Relaxed structures: SnSi2Ge3

Films of SnSi2Ge3 with (11-20) faces were cut to different thicknesses. Hydrogen caps every broken bond. Indices refer to the conventional cell of the ordered crystal (P3m1). On the cubic axes of the simpler crystal in which Si and Sn aren't told apart, (11-20) is of the type {110}. The in-plane lattice was held at the bulk's, and all atoms relaxed.

The (11-20) surface of SnSi2Ge3 (P3m1), 4.0 Å film, hydrogen-capped, relaxed in PBEsol:
24
Lattice="9.9591 0 0 0 7.0115 0 0 0 17.797" pbc="T T F"
H 7.155 0.204 6.437
H 7.134 4.38 6.622
H 3.482 1.759 6.657
H 0.607 2.947 6.681
H 3.714 5.185 6.748
H 0.332 6.545 6.728
Sn 6.653 1.126 7.809
Ge 7.621 3.541 7.829
Ge 4.037 1.109 7.95
Si 0.04 3.573 7.927
Ge 0.837 5.829 8.006
Si 3.226 5.871 7.997
Ge 0.837 2.323 9.791
Si 3.226 2.365 9.8
Ge 4.037 4.614 9.847
Si 0.04 0.067 9.87
Ge 7.621 0.035 9.968
Sn 6.653 4.632 9.988
H 3.714 1.679 11.049
H 0.332 3.039 11.069
H 3.482 5.265 11.14
H 0.607 6.452 11.116
H 7.134 0.875 11.175
H 7.155 3.71 11.36

The (11-20) surface of SnSi2Ge3 (P3m1), 6.1 Å film, hydrogen-capped, relaxed in PBEsol:
30
Lattice="9.9591 0 0 0 7.0115 0 0 0 19.8212" pbc="T T F"
H 7.051 0.18 6.385
H 7.241 4.397 6.543
H 3.392 1.788 6.73
H 0.331 6.501 6.725
H 0.699 2.906 6.765
H 3.727 5.224 6.76
Sn 6.613 1.149 7.751
Ge 7.657 3.527 7.756
Ge 3.998 1.137 8.003
Si 0.073 3.544 7.979
Ge 0.838 5.822 8.025
Si 3.23 5.873 8.025
Si 0.021 0.035 9.911
Ge 7.59 0.062 9.911
Ge 0.816 2.329 9.911
Si 3.23 2.362 9.911
Ge 4.043 4.644 9.911
Sn 6.684 4.635 9.911
Ge 3.998 1.137 11.819
Si 0.073 3.544 11.842
Ge 0.838 5.822 11.796
Si 3.23 5.873 11.796
Sn 6.613 1.149 12.071
Ge 7.657 3.527 12.065
H 3.392 1.788 13.091
H 0.699 2.906 13.057
H 3.727 5.224 13.061
H 0.331 6.501 13.096
H 7.241 4.397 13.278
H 7.051 0.18 13.437

The (11-20) surface of SnSi2Ge3 (P3m1), 8.1 Å film, hydrogen-capped, relaxed in PBEsol:
36
Lattice="9.9591 0 0 0 7.0115 0 0 0 21.8453" pbc="T T F"
H 6.987 0.19 6.311
H 7.3 4.395 6.488
H 3.363 1.792 6.767
H 0.727 2.897 6.798
H 3.754 5.22 6.799
H 0.312 6.5 6.762
Sn 6.608 1.154 7.699
Ge 7.667 3.523 7.717
Ge 3.996 1.145 8.029
Si 0.081 3.533 8.004
Ge 0.845 5.814 8.048
Si 3.23 5.878 8.05
Ge 7.609 0.046 9.839
Si 0.037 0.019 9.942
Sn 6.659 4.647 9.85
Ge 0.815 2.329 9.953
Si 3.236 2.354 9.956
Ge 4.019 4.657 9.951
Ge 4.019 1.151 11.894
Si 0.037 3.525 11.903
Ge 0.815 5.834 11.892
Si 3.236 5.86 11.89
Sn 6.659 1.141 11.995
Ge 7.609 3.551 12.007
Si 0.081 0.027 13.842
Ge 0.845 2.308 13.797
Si 3.23 2.372 13.795
Ge 3.996 4.65 13.816
Ge 7.667 0.017 14.129
Sn 6.608 4.66 14.146
H 3.754 1.715 15.046
H 0.727 6.403 15.047
H 0.312 2.995 15.083
H 3.363 5.298 15.078
H 7.3 0.89 15.357
H 6.987 3.696 15.534
